Relaxed structures: GaBP2

In GaBP2, one Ga atom in 9 was replaced by Mg, Zn or Ge. All runs used one cell of 36 atoms, in which the atoms and the lattice relaxed.

Zn substituting for Ga in GaBP2 (P3m1), 1 in 9, relaxed in PBEsol (VASP):
{"group": "R3m", "cell": {"a": 10.393, "c": 17.803}, "sites": [["B", "9b", 0.2209, 0.1105, 0.2801], ["B", "9b", 0.2219, 0.4438, 0.6118], ["B", "9b", 0.222, 0.444, 0.2788], ["Ga", "3a", 0, 0, 0.4476], ["Ga", "3a", 0, 0, 0.7796], ["Ga", "18c", 0.004, 0.3355, 0.7803], ["P", "3a", 0, 0, 0.2456], ["P", "3a", 0, 0, 0.5785], ["P", "3a", 0, 0, 0.9104], ["P", "9b", 0.2163, 0.1082, 0.0553], ["P", "9b", 0.2216, 0.4432, 0.3897], ["P", "9b", 0.2219, 0.4438, 0.0574], ["P", "18c", 0.0009, 0.3338, 0.9115], ["Zn", "3a", 0, 0, 0.1183]]}

Ge substituting for Ga in GaBP2 (P3m1), 1 in 9, relaxed in PBEsol (VASP):
{"group": "R3m", "cell": {"a": 10.455, "c": 17.741}, "sites": [["B", "9b", 0.2213, 0.4425, 0.6111], ["B", "9b", 0.222, 0.111, 0.2791], ["B", "9b", 0.2222, 0.1111, 0.6126], ["Ga", "3a", 0, 0, 0.1132], ["Ga", "3a", 0, 0, 0.4478], ["Ga", "18c", 0.0007, 0.3312, 0.1142], ["Ge", "3a", 0, 0, 0.7779], ["P", "3a", 0, 0, 0.2449], ["P", "3a", 0, 0, 0.5794], ["P", "3a", 0, 0, 0.9115], ["P", "9b", 0.2208, 0.4415, 0.3907], ["P", "9b", 0.2212, 0.1106, 0.3902], ["P", "9b", 0.2219, 0.111, 0.0557], ["P", "18c", 0.0002, 0.334, 0.912]]}
